Relaxed structures: MgHfPtZn

In MgHfPtZn, every Pt atom was replaced by Ni or Ag. Each began in the structure of MgHfPtZn, and the atoms and the lattice relaxed within its symmetry.

MgHfPtZn (F-43m), relaxed in LDA (VASP):
{"group": "F-43m", "cell": {"a": 6.372}, "sites": [["Hf", "4b", 0, 0, 0.5], ["Mg", "4a", 0, 0, 0], ["Pt", "4c", 0.25, 0.25, 0.25], ["Zn", "4d", 0.25, 0.25, 0.75]]}

MgHfPtZn (F-43m), relaxed in BEEF-vdW (VASP):
{"group": "F-43m", "cell": {"a": 6.532}, "sites": [["Hf", "4b", 0, 0, 0.5], ["Mg", "4a", 0, 0, 0], ["Pt", "4c", 0.25, 0.25, 0.25], ["Zn", "4d", 0.25, 0.25, 0.75]]}

MgHfPtZn (F-43m), relaxed in revTPSS (VASP):
{"group": "F-43m", "cell": {"a": 6.417}, "sites": [["Hf", "4b", 0, 0, 0.5], ["Mg", "4a", 0, 0, 0], ["Pt", "4c", 0.25, 0.25, 0.25], ["Zn", "4d", 0.25, 0.25, 0.75]]}

MgHfNiZn (F-43m), relaxed in LDA (VASP):
{"group": "F-43m", "cell": {"a": 6.207}, "sites": [["Hf", "4b", 0, 0, 0.5], ["Mg", "4a", 0, 0, 0], ["Ni", "4c", 0.25, 0.25, 0.25], ["Zn", "4d", 0.25, 0.25, 0.75]]}

MgHfNiZn (F-43m), relaxed in revTPSS (VASP):
{"group": "F-43m", "cell": {"a": 6.26}, "sites": [["Hf", "4b", 0, 0, 0.5], ["Mg", "4a", 0, 0, 0], ["Ni", "4c", 0.25, 0.25, 0.25], ["Zn", "4d", 0.25, 0.25, 0.75]]}

MgHfAgZn (F-43m), relaxed in LDA (VASP):
{"group": "F-43m", "cell": {"a": 6.472}, "sites": [["Ag", "4c", 0.25, 0.25, 0.25], ["Hf", "4b", 0, 0, 0.5], ["Mg", "4a", 0, 0, 0], ["Zn", "4d", 0.25, 0.25, 0.75]]}

MgHfAgZn (F-43m), relaxed in BEEF-vdW (VASP):
{"group": "F-43m", "cell": {"a": 6.671}, "sites": [["Ag", "4c", 0.25, 0.25, 0.25], ["Hf", "4b", 0, 0, 0.5], ["Mg", "4a", 0, 0, 0], ["Zn", "4d", 0.25, 0.25, 0.75]]}

MgHfAgZn (F-43m), relaxed in revTPSS (VASP):
{"group": "F-43m", "cell": {"a": 6.534}, "sites": [["Ag", "4c", 0.25, 0.25, 0.25], ["Hf", "4b", 0, 0, 0.5], ["Mg", "4a", 0, 0, 0], ["Zn", "4d", 0.25, 0.25, 0.75]]}

MgHfAgZn (F-43m), relaxed in HSE06 (our DFT code):
{"group": "F-43m", "cell": {"a": 6.63}, "sites": [["Ag", "4c", 0.25, 0.25, 0.25], ["Hf", "4b", 0, 0, 0.5], ["Mg", "4a", 0, 0, 0], ["Zn", "4d", 0.25, 0.25, 0.75]]}

MgHfNiZn (F-43m), held on the lattice of MgHfPtZn, spin-polarized, relaxed in r2SCAN (our DFT code):
{"group": "F-43m", "cell": {"a": 6.463}, "sites": [["Hf", "4b", 0, 0, 0.5], ["Mg", "4a", 0, 0, 0], ["Ni", "4c", 0.25, 0.25, 0.25], ["Zn", "4d", 0.25, 0.25, 0.75]]}

MgHfNiZn (F-43m), held on the lattice of MgHfPtZn, spin-polarized, relaxed in PBEsol (our DFT code):
{"group": "F-43m", "cell": {"a": 6.433}, "sites": [["Hf", "4b", 0, 0, 0.5], ["Mg", "4a", 0, 0, 0], ["Ni", "4c", 0.25, 0.25, 0.25], ["Zn", "4d", 0.25, 0.25, 0.75]]}

MgHfNiZn (F-43m), held on the lattice of MgHfPtZn, spin-polarized, relaxed in LDA (VASP):
{"group": "F-43m", "cell": {"a": 6.372}, "sites": [["Hf", "4b", 0, 0, 0.5], ["Mg", "4a", 0, 0, 0], ["Ni", "4c", 0.25, 0.25, 0.25], ["Zn", "4d", 0.25, 0.25, 0.75]]}

MgHfNiZn (F-43m), held on the lattice of MgHfPtZn, spin-polarized, relaxed in revTPSS (VASP):
{"group": "F-43m", "cell": {"a": 6.417}, "sites": [["Hf", "4b", 0, 0, 0.5], ["Mg", "4a", 0, 0, 0], ["Ni", "4c", 0.25, 0.25, 0.25], ["Zn", "4d", 0.25, 0.25, 0.75]]}
